Relaxed structures: YZrPb

In YZrPb, a fraction x of the Pb atoms was replaced by Sb. Every composition used one cell of 12 atoms with 4 of these sites, and the atoms and the lattice relaxed.

YZrPb (P4/nmm), relaxed in GAM (VASP):
{"group": "P4/nmm", "origin": 2, "cell": {"a": 4.454, "c": 8.379}, "sites": [["Pb", "2c", 0.25, 0.25, 0.2727], ["Y", "2c", 0.25, 0.25, 0.6649], ["Zr", "2a", 0.25, 0.75, 0]]}

YZrPb (P4/nmm), relaxed in HSE12s (our DFT code):
{"group": "P4/nmm", "origin": 2, "cell": {"a": 4.401, "c": 8.309}, "sites": [["Pb", "2c", 0.25, 0.25, 0.27], ["Y", "2c", 0.25, 0.25, 0.6628], ["Zr", "2a", 0.25, 0.75, 0]]}

Y4Zr4Pb3Sb (I4mm), relaxed in PBEsol (our DFT code):
{"group": "I4mm", "cell": {"a": 6.121, "c": 16.41}, "sites": [["Pb", "2a", 0, 0, 0.6139], ["Pb", "4b", 0, 0.5, 0.3849], ["Sb", "2a", 0, 0, 0.1182], ["Y", "2a", 0, 0, 0.4208], ["Y", "2a", 0, 0, 0.9225], ["Y", "4b", 0, 0.5, 0.0792], ["Zr", "8c", 0.25, 0.25, 0.7491]]}

Y4Zr4Pb3Sb (I4mm), relaxed in HSE06 (our DFT code):
{"group": "I4mm", "cell": {"a": 6.209, "c": 16.469}, "sites": [["Pb", "2a", 0, 0, 0.6138], ["Pb", "4b", 0, 0.5, 0.3848], ["Sb", "2a", 0, 0, 0.1186], ["Y", "2a", 0, 0, 0.4189], ["Y", "2a", 0, 0, 0.9202], ["Y", "4b", 0, 0.5, 0.0811], ["Zr", "8c", 0.2498, 0.2498, 0.2491]]}

Y4Zr4Pb3Sb (I4mm), relaxed in HSE12s (our DFT code):
{"group": "I4mm", "cell": {"a": 6.213, "c": 16.478}, "sites": [["Pb", "2a", 0, 0, 0.6141], ["Pb", "4b", 0, 0.5, 0.3846], ["Sb", "2a", 0, 0, 0.1188], ["Y", "2a", 0, 0, 0.4191], ["Y", "2a", 0, 0, 0.9204], ["Y", "4b", 0, 0.5, 0.0809], ["Zr", "8c", 0.2498, 0.2498, 0.2492]]}

Y2Zr2PbSb (Imma), relaxed in PBEsol (our DFT code):
{"group": "Imma", "cell": {"a": 6.089, "b": 6.093, "c": 16.358}, "sites": [["Pb", "4e", 0, 0.25, 0.6351], ["Sb", "4e", 0, 0.25, 0.1317], ["Y", "4e", 0, 0.25, 0.3262], ["Y", "4e", 0, 0.25, 0.828], ["Zr", "8f", 0.2499, 0, 0]]}

Y2Zr2PbSb (Imma), relaxed in GAM (VASP):
{"group": "Imma", "cell": {"a": 6.206, "b": 6.208, "c": 16.574}, "sites": [["Pb", "4e", 0, 0.25, 0.6361], ["Sb", "4e", 0, 0.25, 0.1305], ["Y", "4e", 0, 0.25, 0.3273], ["Y", "4e", 0, 0.25, 0.8308], ["Zr", "8f", 0.2484, 0, 0]]}

Y2Zr2PbSb (Imma), relaxed in HSE06 (our DFT code):
{"group": "Imma", "cell": {"a": 6.173, "b": 6.174, "c": 16.406}, "sites": [["Pb", "4e", 0, 0.25, 0.6353], ["Sb", "4e", 0, 0.25, 0.1314], ["Y", "4e", 0, 0.25, 0.3279], ["Y", "4e", 0, 0.25, 0.8296], ["Zr", "8f", 0.2497, 0, 0]]}

Y2Zr2PbSb (Imma), relaxed in HSE12s (our DFT code):
{"group": "Imma", "cell": {"a": 6.178, "b": 6.178, "c": 16.417}, "sites": [["Pb", "4e", 0, 0.25, 0.6351], ["Sb", "4e", 0, 0.25, 0.1312], ["Y", "4e", 0, 0.25, 0.3278], ["Y", "4e", 0, 0.25, 0.8295], ["Zr", "8f", 0.2497, 0, 0]]}

Y4Zr4PbSb3 (I4mm), relaxed in PBEsol (our DFT code):
{"group": "I4mm", "cell": {"a": 6.053, "c": 16.333}, "sites": [["Pb", "2a", 0, 0, 0.8841], ["Sb", "2a", 0, 0, 0.3813], ["Sb", "4b", 0, 0.5, 0.1179], ["Y", "2a", 0, 0, 0.0767], ["Y", "2a", 0, 0, 0.575], ["Y", "4b", 0, 0.5, 0.4256], ["Zr", "8c", 0.2499, 0.2499, 0.249]]}

Y4Zr4PbSb3 (I4mm), relaxed in HSE06 (our DFT code):
{"group": "I4mm", "cell": {"a": 6.136, "c": 16.367}, "sites": [["Pb", "2a", 0, 0, 0.8841], ["Sb", "2a", 0, 0, 0.381], ["Sb", "4b", 0, 0.5, 0.1182], ["Y", "2a", 0, 0, 0.0782], ["Y", "2a", 0, 0, 0.5766], ["Y", "4b", 0, 0.5, 0.4241], ["Zr", "8c", 0.2499, 0.2499, 0.2489]]}

Y4Zr4PbSb3 (I4mm), relaxed in HSE12s (our DFT code):
{"group": "I4mm", "cell": {"a": 6.141, "c": 16.371}, "sites": [["Pb", "2a", 0, 0, 0.8839], ["Sb", "2a", 0, 0, 0.3808], ["Sb", "4b", 0, 0.5, 0.1184], ["Y", "2a", 0, 0, 0.0781], ["Y", "2a", 0, 0, 0.5765], ["Y", "4b", 0, 0.5, 0.4241], ["Zr", "8c", 0.2499, 0.2499, 0.2489]]}

YZrSb (P4/nmm), relaxed in PBEsol (our DFT code):
{"group": "P4/nmm", "origin": 2, "cell": {"a": 4.248, "c": 8.172}, "sites": [["Sb", "2c", 0.25, 0.25, 0.2624], ["Y", "2c", 0.25, 0.25, 0.6454], ["Zr", "2a", 0.25, 0.75, 0]]}

YZrSb (P4/nmm), relaxed in GAM (VASP):
{"group": "P4/nmm", "origin": 2, "cell": {"a": 4.302, "c": 8.252}, "sites": [["Sb", "2c", 0.25, 0.25, 0.2603], ["Y", "2c", 0.25, 0.25, 0.6485], ["Zr", "2a", 0.25, 0.75, 0]]}

YZrSb (P4/nmm), relaxed in HSE06 (our DFT code):
{"group": "P4/nmm", "origin": 2, "cell": {"a": 4.305, "c": 8.187}, "sites": [["Sb", "2c", 0.25, 0.25, 0.2624], ["Y", "2c", 0.25, 0.25, 0.6482], ["Zr", "2a", 0.25, 0.75, 0]]}

YZrSb (P4/nmm), relaxed in HSE12s (our DFT code):
{"group": "P4/nmm", "origin": 2, "cell": {"a": 4.308, "c": 8.187}, "sites": [["Sb", "2c", 0.25, 0.25, 0.262], ["Y", "2c", 0.25, 0.25, 0.6482], ["Zr", "2a", 0.25, 0.75, 0]]}
